Crystal record: Ga2B2N3P (Pmm2)

Ga2B2N3P was derived from Al2B2N3P (Pmm2; itself made from BN by substitution) by replacing Al by Ga.

rev-vdW-DF2: plane-wave DFT (Quantum ESPRESSO), gave the structure
G0W0@PBEsol: many-body GW (VASP), at the rev-vdW-DF2 geometry
r2SCAN: meta-GGA DFT (GPAW), at the rev-vdW-DF2 geometry

Computing times, on virtual CPUs of a shared server
Method | k-points | One run
rev-vdW-DF2 (Quantum ESPRESSO) | 9×4×5 | not given
r2SCAN (GPAW) | 9×4×5 | 6.7 min on 2 CPUs
HSE06@PBE (GPAW) | 5×3×3 | 1.8 min on 2 CPUs
G0W0@PBEsol (VASP) | 4×2×3 | not given
One run is the wall time to compute the 8-atom cell from scratch, at fixed geometry with those k-points, plus any analysis of its bands, orbitals and charges, which differs between methods.

A machine-learned potential finds that this structure, once disturbed, distorts and gains at least 186 meV per atom. The G0W0@PBEsol k-mesh misses a band edge, which was reached by a step of 0.13 eV along the rev-vdW-DF2 bands. The formation energy's elemental references include orthorhombic P. In rev-vdW-DF2, the conduction edge lies off the points of symmetry and was only roughly located, which at times puts the electron mass 10% or more off.

Property | Method and value
Band gap (eV) | rev-vdW-DF2 gives 1.25, G0W0@PBEsol gives 2.06, r2SCAN gives 1.55
Formation energy (eV/atom) | rev-vdW-DF2 gives −0.068
Volume per atom (Å³) | rev-vdW-DF2 gives 13.61
Harmonic-mean electron mass (m_e) | rev-vdW-DF2 gives 0.576

In rev-vdW-DF2 the gap is indirect; the valence edge is mainly N p and P p; the conduction edge is mainly B p. Local-orbital LDA in the program SIESTA disagrees on the formation energy, giving −0.321 eV/atom.

{"space_group": "Pmm2 (No. 25)", "abc_angstrom": [3.055, 6.676, 5.339], "angles": [90, 90, 90], "sites": [["B", "1b", 0, 0.5, 0.4623], ["B", "1d", 0.5, 0.5, 0.0444], ["N", "1a", 0, 0, 0.8289], ["N", "1c", 0.5, 0, 0.3281], ["N", "1b", 0, 0.5, 0.179], ["Ga", "1a", 0, 0, 0.16], ["Ga", "1c", 0.5, 0, 0.6607], ["P", "1d", 0.5, 0.5, 0.67]]}